Trigonal Ca2Ni3CuGaSi from first principles

Ca2Ni3CuGaSi was built from Ca2Ni3CuSi2 (P3m1) by making a 1 + 1 superlattice of Si and Ge (0001) planes, then replacing Ge by Ga.

How was it computed?
Structure relaxed by r2SCAN in a DFT program. Relaxed separately: the hybrid HSE06 and PBEsol.

Computing times, on virtual CPUs of a shared AMD EPYC server
Method | k-points | One run
r2SCAN | 11×11×4 | 1.9 min on 1 CPU
PBEsol | 11×11×4 | 75 s on 1 CPU
HSE06 | 9×9×3 | 2.3 min on 6 CPUs
One run is the wall time to compute the 8-atom cell from scratch, at fixed geometry with those k-points, plus any analysis of its bands, orbitals and charges, which differs between methods.

The properties listed below are for a state with no moment on Ni. HSE06 tends to make a metal's bands too wide and its moments too large, so a GGA is often nearer to measurement. The density of states is a broadened average over interpolated bands, and can be 20% or more from the value at the Fermi level itself.

Where are the atoms?
{"space_group": "P3m1 (No. 156)", "abc_angstrom": [4.046, 4.046, 9.882], "angles": [90, 90, 120], "sites": [["Ga", "1c", 0.6667, 0.3333, 0.2441], ["Si", "1c", 0.6667, 0.3333, 0.7315], ["Ca", "1a", 0, 0, 0.9988], ["Ca", "1b", 0.3333, 0.6667, 0.4942], ["Ni", "1a", 0, 0, 0.2801], ["Ni", "1a", 0, 0, 0.7121], ["Ni", "1b", 0.3333, 0.6667, 0.207], ["Cu", "1b", 0.3333, 0.6667, 0.7875]]}

What does the calculation predict?
Property | r2SCAN | HSE06 | PBEsol
Formation energy (eV/atom) | −0.414 | −0.401 | −0.419
Volume per atom (Å³) | 17.51 | 17.68 | 17.18
Bulk modulus (GPa) | 78 | n/a | 77
Density of states at E_F (states/eV per atom) | 0.49 | 0.41 | 0.51
Shear modulus (GPa) | 39 | n/a | 40
Debye temperature from elasticity (K) | 359 | n/a | 362

It has no band gap in r2SCAN. It has none in HSE06 either.

What is known of its stability?
At 0 K, PBEsol finds no imaginary vibration at the zone centre.